Trigonal Mg3Zn3S4Se2 from first principles

This crystal was modelled from Cd3Zn3S4Se2 (P3m1; itself made from ZnS by substitution) by replacing Cd by Mg.

How was it computed?
Our DFT code relaxed the cell in r2SCAN, with our DFT code's soft PAW datasets, plane waves to 500 eV, Gaussian smearing of 0.02 eV. That geometry also served for the hybrid HSE06 (our DFT code).

Computing times, on virtual CPUs of a shared AMD EPYC server
Method | k-points | One run
r2SCAN (our DFT code) | 8×8×1 | 44 s on 1 CPU
SCAN (VASP) | 8×8×1 | not given
TASK (VASP) | 8×8×1 | not given
HSEsol (VASP) | 4×4×1 | not given
HSE06 (our DFT code) | 4×4×1 | 72 s on 1 CPU
One run is the wall time to compute the 12-atom cell from scratch, at fixed geometry with those k-points, plus any analysis of its bands, orbitals and charges, which differs between methods.

The formation energy's elemental references include the S8 molecule. For the thermal conductivity, force constants were fitted to randomly displaced supercells, with k-meshes of their own, for the phonons' Boltzmann equation with three-phonon, four-phonon and isotope scattering. The crystal is perfect, ordered and at its 0 K volume, and conduction and scattering by electrons are left out. With r2SCAN or PBEsol, half of about 90 measured crystals came within a fifth and nine in ten within a factor of 2, not counting the softest and most anharmonic, for which no value is given. A random alloy can conduct several times less than an ordered one, and tens of times less if its masses differ widely. A learned potential lacks long-range dipole forces, and is typically 10 to 25% from DFT.

What does the calculation predict?
Band gap (eV): r2SCAN gives 2.34, HSE06 gives 2.87
Formation energy (eV/atom): r2SCAN gives −1.270
Volume per atom (Å³): r2SCAN gives 22.21
Mean lattice thermal conductivity at 300 K (W/(m K)): r2SCAN gives 11.71

In r2SCAN the gap is direct; the valence edge is mainly Se p; the conduction edge is mainly Zn s and S s.

What is known of its stability?
At 0 K, r2SCAN finds no imaginary vibration at the zone centre.

Where are the atoms?
The crystal is trigonal (P3m1). Its primitive cell in extended XYZ format, in Å:
12
Lattice="3.9791 0 0 -1.9896 3.446 0 0 0 19.4386" pbc="T T T"
S 0 2.297 8.96
S 1.99 1.149 12.218
S 0 2.297 15.265
S 1.99 1.149 18.511
Zn 1.99 1.149 3.321
Zn 0 2.297 6.622
Zn 0 2.297 12.926
Se 0 2.297 2.473
Se 1.99 1.149 5.779
Mg 0 2.297 19.323
Mg 1.99 1.149 9.754
Mg 1.99 1.149 16.056